Relaxed structures: Ti3Mo

The crystal structure of Ti3Mo was changed from Immm to Imma, I4/mmm or Cmcm. The composition was held, and the atoms and the lattice relaxed within each structure's symmetry.

Ti3Mo (Immm), relaxed in r2SCAN (VASP):
{"group": "Immm", "cell": {"a": 3.198, "b": 4.569, "c": 9.119}, "sites": [["Mo", "2c", 0, 0, 0.5], ["Ti", "2a", 0, 0, 0], ["Ti", "4j", 0, 0.5, 0.224]]}

Ti3Mo (I4/mmm), unstable to distortion according to a learned potential, relaxed in r2SCAN (VASP):
{"group": "I4/mmm", "cell": {"a": 3.774, "c": 9.234}, "sites": [["Mo", "2b", 0, 0, 0.5], ["Ti", "2a", 0, 0, 0], ["Ti", "4d", 0, 0.5, 0.25]]}

Ti3Mo (I4/mmm), unstable to distortion according to a learned potential, relaxed in PBEsol (ABINIT):
{"group": "I4/mmm", "cell": {"a": 3.729, "c": 9.181}, "sites": [["Mo", "2b", 0, 0, 0.5], ["Ti", "2a", 0, 0, 0], ["Ti", "4d", 0, 0.5, 0.25]]}

Ti3Mo (Cmcm), relaxed in r2SCAN (VASP):
{"group": "Cmcm", "cell": {"a": 6.63, "b": 9.053, "c": 4.388}, "sites": [["Mo", "4c", 0, 0.3634, 0.25], ["Ti", "4c", 0, 0.1127, 0.75], ["Ti", "8g", 0.2254, 0.3763, 0.75]]}
